Relaxed structures: MgCu2SiS4

In MgCu2SiS4, one Mg atom in 4 was replaced by Na, Ca or Fe. All runs used one cell of 32 atoms, in which the atoms and the lattice relaxed.

MgCu2SiS4 (Pmn21), relaxed in r2SCANh:
{"group": "Pmn2_1", "cell": {"a": 7.543, "b": 6.418, "c": 6.172}, "sites": [["Cu", "4b", 0.2477, 0.1768, 0.0006], ["Mg", "2a", 0, 0.3442, 0.49], ["S", "2a", 0, 0.3606, 0.8888], ["S", "2a", 0, 0.6941, 0.3385], ["S", "4b", 0.2281, 0.837, 0.871], ["Si", "2a", 0, 0.678, 0.9926]]}

Na substituting for Mg in MgCu2SiS4 (Pmn21), 1 in 4, spin-polarized, relaxed in r2SCAN:
32
Lattice="0 6.4054 6.1934 0 -6.4015 6.1893 7.6195 0.0019 6.1913" pbc="T T T"
Cu 1.915 1.155 3.108
Mg 0 -2.276 3.155
S 2.014 -1.056 3.867
S 0 1.868 4.112
Si 0 -4.333 6.188
Cu 1.91 -1.145 6.173
Cu 5.723 -1.146 6.234
Si 0 2.025 6.208
Mg 3.815 2.188 6.257
S 0 -2.289 6.701
S 0 4.091 6.862
S 1.722 -5.346 6.998
S 1.743 1.032 7.003
S 5.897 1.057 7
S 3.8 -1.955 7.2
Na 0 -2.067 9.333
Cu 1.969 1.139 9.28
Cu 5.705 1.157 9.3
Si 3.83 -2.023 9.36
Si 3.789 4.38 9.362
S 3.797 -4.091 9.972
S 3.822 2.312 9.974
S 5.605 -1.054 10.058
S 2.223 -0.958 10.175
S 0 1.85 10.235
S 5.397 5.446 10.177
Cu 1.897 -1.144 12.425
Cu 5.709 -1.143 12.364
Mg 3.805 2.19 12.448
S 5.877 1.034 13.195
S 3.819 -1.953 13.391
Cu 5.65 1.14 15.471

Na substituting for Mg in MgCu2SiS4 (Pmn21), 1 in 4, spin-polarized, relaxed in PBEsol (doubtful):
32
Lattice="0 6.3337 6.158 0 -6.3234 6.1474 7.6047 0.0051 6.1527" pbc="T T T"
Mg 0 -2.246 3.144
Cu 1.907 1.14 3.09
S 2.015 -1.024 3.859
S 0 1.84 4.069
Si 0 -4.282 6.147
Cu 1.917 -1.125 6.129
Cu 5.709 -1.123 6.201
Si 0 2.01 6.17
Mg 3.807 2.158 6.218
S 0 -2.226 6.629
S 0 4.081 6.815
S 1.72 -5.294 6.973
S 1.738 1.007 6.974
S 5.885 1.034 6.979
S 3.793 -1.907 7.139
Cu 1.957 1.13 9.219
Cu 5.698 1.146 9.242
Na 0 -2.022 9.251
Si 3.82 -1.997 9.302
Si 3.785 4.331 9.307
S 3.79 -4.075 9.892
S 3.814 2.254 9.897
S 5.59 -1.019 10.011
S 2.21 -0.933 10.132
S 5.395 5.396 10.137
S 0 1.802 10.158
Cu 5.687 -1.12 12.281
Cu 1.896 -1.118 12.354
Mg 3.798 2.163 12.37
S 5.866 1.012 13.127
S 3.811 -1.902 13.292
Cu 5.647 1.135 15.371

Ca substituting for Mg in MgCu2SiS4 (Pmn21), 1 in 4, relaxed in r2SCAN:
32
Lattice="0 6.3936 6.1825 0 -6.3698 6.158 7.7036 0.0119 6.1702" pbc="T T T"
Mg 0 -2.282 3.091
Cu 1.941 1.143 3.096
S 2.002 -1.072 3.851
S 0 1.873 4.075
Si 0 -4.34 6.177
Cu 1.925 -1.141 6.159
Cu 5.779 -1.127 6.217
Si 0 2.023 6.188
Mg 3.859 2.178 6.248
S 0 -2.285 6.711
S 0 4.098 6.782
S 1.741 -5.322 6.968
S 1.75 1.039 6.967
S 5.963 1.06 6.98
S 3.845 -1.939 7.166
Cu 1.977 1.184 9.23
Si 3.929 -2.023 9.313
Cu 5.762 1.155 9.266
Si 3.774 4.359 9.325
Ca 0 -1.918 9.406
S 3.839 -4.074 9.932
S 3.865 2.308 9.945
S 5.701 -1.06 10.022
S 2.351 -0.9 10.153
S 0 1.84 10.212
S 5.353 5.481 10.166
Cu 5.779 -1.129 12.329
Cu 1.925 -1.115 12.387
Mg 3.844 2.19 12.418
S 5.953 1.051 13.137
S 3.858 -1.927 13.336
Cu 5.727 1.196 15.4

Ca substituting for Mg in MgCu2SiS4 (Pmn21), 1 in 4, relaxed in PBEsol:
32
Lattice="0 6.3343 6.1407 0 -6.3106 6.1161 7.6697 0.0118 6.1284" pbc="T T T"
Mg 0 -2.265 3.073
Cu 1.933 1.136 3.08
S 1.99 -1.042 3.842
S 0 1.848 4.024
Si 0 -4.306 6.142
Cu 1.916 -1.139 6.121
Si 0 2.002 6.143
Cu 5.758 -1.123 6.173
Mg 3.844 2.156 6.204
S 0 -2.244 6.665
S 0 4.083 6.727
S 1.738 -5.294 6.937
S 1.746 1.011 6.927
S 5.931 1.029 6.949
S 3.83 -1.896 7.098
Si 3.911 -2 9.249
Cu 5.736 1.148 9.208
Cu 1.962 1.182 9.165
Ca 0 -1.89 9.346
Si 3.759 4.323 9.262
S 3.823 -4.06 9.848
S 3.847 2.262 9.86
S 5.68 -1.03 9.971
S 2.332 -0.874 10.094
S 0 1.795 10.133
S 5.337 5.449 10.107
Cu 5.754 -1.127 12.25
Cu 1.912 -1.111 12.301
Mg 3.826 2.168 12.332
S 5.924 1.022 13.055
S 3.839 -1.885 13.226
Cu 5.708 1.194 15.293

Ca substituting for Mg in MgCu2SiS4 (Pmn21), 1 in 4, relaxed in r2SCANh:
32
Lattice="0 6.4041 6.1837 0 -6.3813 6.1601 7.7075 0.0114 6.1719" pbc="T T T"
Mg 0 -2.289 3.093
Cu 1.944 1.145 3.096
S 2.004 -1.082 3.844
S 0 1.879 4.083
Si 0 -4.346 6.178
Cu 1.926 -1.143 6.159
Cu 5.781 -1.131 6.221
Si 0 2.025 6.191
Mg 3.861 2.183 6.252
S 0 -2.299 6.717
S 0 4.092 6.787
S 1.739 -5.325 6.961
S 1.748 1.047 6.963
S 5.969 1.068 6.973
S 3.847 -1.95 7.175
Cu 1.982 1.189 9.234
Si 3.932 -2.028 9.316
Cu 5.764 1.157 9.268
Si 3.775 4.365 9.328
Ca 0 -1.927 9.412
S 3.84 -4.07 9.941
S 5.703 -1.071 10.015
S 3.868 2.323 9.953
S 2.355 -0.907 10.149
S 0 1.849 10.221
S 5.352 5.485 10.161
Cu 5.781 -1.131 12.33
Cu 1.927 -1.12 12.393
Mg 3.846 2.195 12.424
S 5.959 1.058 13.135
S 3.861 -1.939 13.347
Cu 5.725 1.201 15.406

Ca substituting for Mg in MgCu2SiS4 (Pmn21), 1 in 4, relaxed in HSE06:
32
Lattice="0 6.4585 6.2144 0 -6.4396 6.1949 7.7269 0.0094 6.2046" pbc="T T T"
Mg 0 -2.312 3.119
Cu 1.95 1.154 3.109
S 2.017 -1.098 3.853
S 0 1.888 4.124
Si 0 -4.381 6.205
Cu 1.934 -1.15 6.189
Si 0 2.041 6.234
Cu 5.794 -1.143 6.258
Mg 3.869 2.214 6.286
S 0 -2.334 6.749
S 0 4.105 6.838
S 1.742 -5.362 6.985
S 1.754 1.063 6.995
S 5.985 1.087 6.995
S 3.856 -1.981 7.225
Cu 1.994 1.2 9.289
Cu 5.777 1.163 9.314
Ca 0 -1.997 9.449
Si 3.937 -2.049 9.368
Si 3.79 4.4 9.378
S 3.848 -4.089 10.005
S 3.879 2.36 10.015
S 5.71 -1.089 10.058
S 2.347 -0.931 10.189
S 5.38 5.518 10.199
S 0 1.881 10.279
Cu 5.793 -1.141 12.394
Cu 1.933 -1.133 12.462
Mg 3.857 2.224 12.491
S 5.973 1.072 13.199
S 3.871 -1.972 13.43
Cu 5.733 1.21 15.493

Fe substituting for Mg in MgCu2SiS4 (Pmn21), 1 in 4, spin-polarized, relaxed in r2SCAN:
32
Lattice="0 6.3826 6.144 0 -6.402 6.1642 7.5016 -0.0097 6.1541" pbc="T T T"
Cu 1.872 1.137 3.081
Mg 0 -2.177 3.165
S 2.058 -1.025 3.893
S 0 2.032 4.039
Cu 5.657 -1.139 6.115
Si 0 -4.332 6.232
Cu 1.832 -1.149 6.16
Si 0 2.067 6.197
Mg 3.752 2.192 6.201
S 0 -2.297 6.928
S 1.713 1.029 6.949
S 0 4.098 6.855
S 1.719 -5.373 6.965
S 5.783 1.019 6.955
S 3.756 -1.952 7.132
Cu 1.869 1.074 9.234
Cu 5.63 1.127 9.235
Fe 0 -2.24 9.29
Si 3.735 -2.08 9.27
Si 3.766 4.313 9.26
S 3.765 -4.125 9.907
S 3.736 2.268 9.896
S 1.955 -1.107 9.994
S 5.443 -1.034 10.047
S 5.547 5.285 9.984
S 0 1.961 10.236
Cu 5.669 -1.159 12.314
Cu 1.845 -1.148 12.269
Mg 3.75 2.182 12.355
S 5.788 1.019 13.103
S 3.745 -1.961 13.287
Cu 5.633 1.065 15.388

Fe substituting for Mg in MgCu2SiS4 (Pmn21), 1 in 4, spin-polarized, relaxed in PBEsol:
32
Lattice="0 6.3271 6.1003 0 -6.3421 6.116 7.4502 -0.0075 6.1082" pbc="T T T"
Mg 0 -2.145 3.147
Cu 1.853 1.135 3.06
S 2.049 -0.99 3.883
S 0 2.035 3.974
Cu 1.804 -1.148 6.118
Cu 5.618 -1.136 6.058
Si 0 2.05 6.144
Si 0 -4.294 6.192
Mg 3.726 2.176 6.156
S 0 4.085 6.8
S 1.713 -5.349 6.922
S 0 -2.261 6.912
S 1.705 1 6.909
S 5.737 0.986 6.914
S 3.728 -1.904 7.06
Fe 0 -2.222 9.215
Si 3.695 -2.05 9.202
Cu 1.855 1.067 9.17
Cu 5.597 1.128 9.168
Si 3.756 4.285 9.194
S 3.741 -4.107 9.817
S 3.709 2.228 9.809
S 1.891 -1.093 9.915
S 5.559 5.242 9.907
S 5.401 -0.997 9.991
S 0 1.934 10.148
Cu 5.646 -1.155 12.226
Cu 1.833 -1.143 12.167
Mg 3.724 2.169 12.264
S 5.746 0.993 13.018
S 3.722 -1.912 13.168
Cu 5.595 1.059 15.278

Fe substituting for Mg in MgCu2SiS4 (Pmn21), 1 in 4, spin-polarized, relaxed in r2SCANh:
32
Lattice="0 6.3961 6.1487 0 -6.4148 6.1681 7.5098 -0.0093 6.1584" pbc="T T T"
Cu 1.879 1.137 3.081
Mg 0 -2.188 3.164
S 2.06 -1.036 3.887
S 0 2.029 4.055
Cu 5.662 -1.141 6.126
Si 0 -4.342 6.234
Cu 1.841 -1.148 6.165
Si 0 2.071 6.203
Mg 3.756 2.197 6.208
S 0 -2.312 6.921
S 1.713 1.038 6.947
S 0 4.096 6.861
S 1.718 -5.376 6.963
S 5.792 1.03 6.953
S 3.761 -1.965 7.145
Cu 1.872 1.086 9.239
Cu 5.631 1.127 9.24
Fe 0 -2.239 9.302
Si 3.744 -2.086 9.277
Si 3.765 4.32 9.267
S 3.768 -4.121 9.919
S 3.742 2.285 9.909
S 1.976 -1.107 10
S 5.45 -1.046 10.045
S 5.534 5.298 9.99
S 0 1.97 10.248
Cu 1.847 -1.15 12.285
Cu 5.669 -1.157 12.323
Mg 3.754 2.187 12.367
S 5.797 1.029 13.105
S 3.749 -1.974 13.303
Cu 5.637 1.077 15.397

Fe substituting for Mg in MgCu2SiS4 (Pmn21), 1 in 4, spin-polarized, relaxed in HSE06:
32
Lattice="0 6.4532 6.1801 0 -6.4676 6.195 7.5411 -0.0072 6.1875" pbc="T T T"
Cu 1.894 1.146 3.096
Mg 0 -2.218 3.177
S 2.068 -1.056 3.892
S 0 2.047 4.085
Cu 1.852 -1.154 6.194
Cu 5.686 -1.15 6.163
Si 0 2.091 6.232
Mg 3.772 2.227 6.243
Si 0 -4.378 6.26
S 0 -2.349 6.949
S 0 4.115 6.899
S 1.723 -5.411 6.982
S 5.818 1.05 6.975
S 1.718 1.058 6.968
S 3.775 -1.992 7.189
Fe 0 -2.26 9.348
Si 3.761 -2.102 9.322
Cu 1.883 1.108 9.282
Cu 5.648 1.138 9.283
Si 3.78 4.358 9.315
S 3.782 -4.134 9.974
S 1.996 -1.115 10.041
S 3.76 2.326 9.967
S 5.546 5.346 10.033
S 5.473 -1.063 10.079
S 0 2 10.305
Cu 1.855 -1.157 12.351
Cu 5.69 -1.162 12.382
Mg 3.769 2.219 12.43
S 5.823 1.051 13.156
S 3.766 -2 13.376
Cu 5.658 1.101 15.47
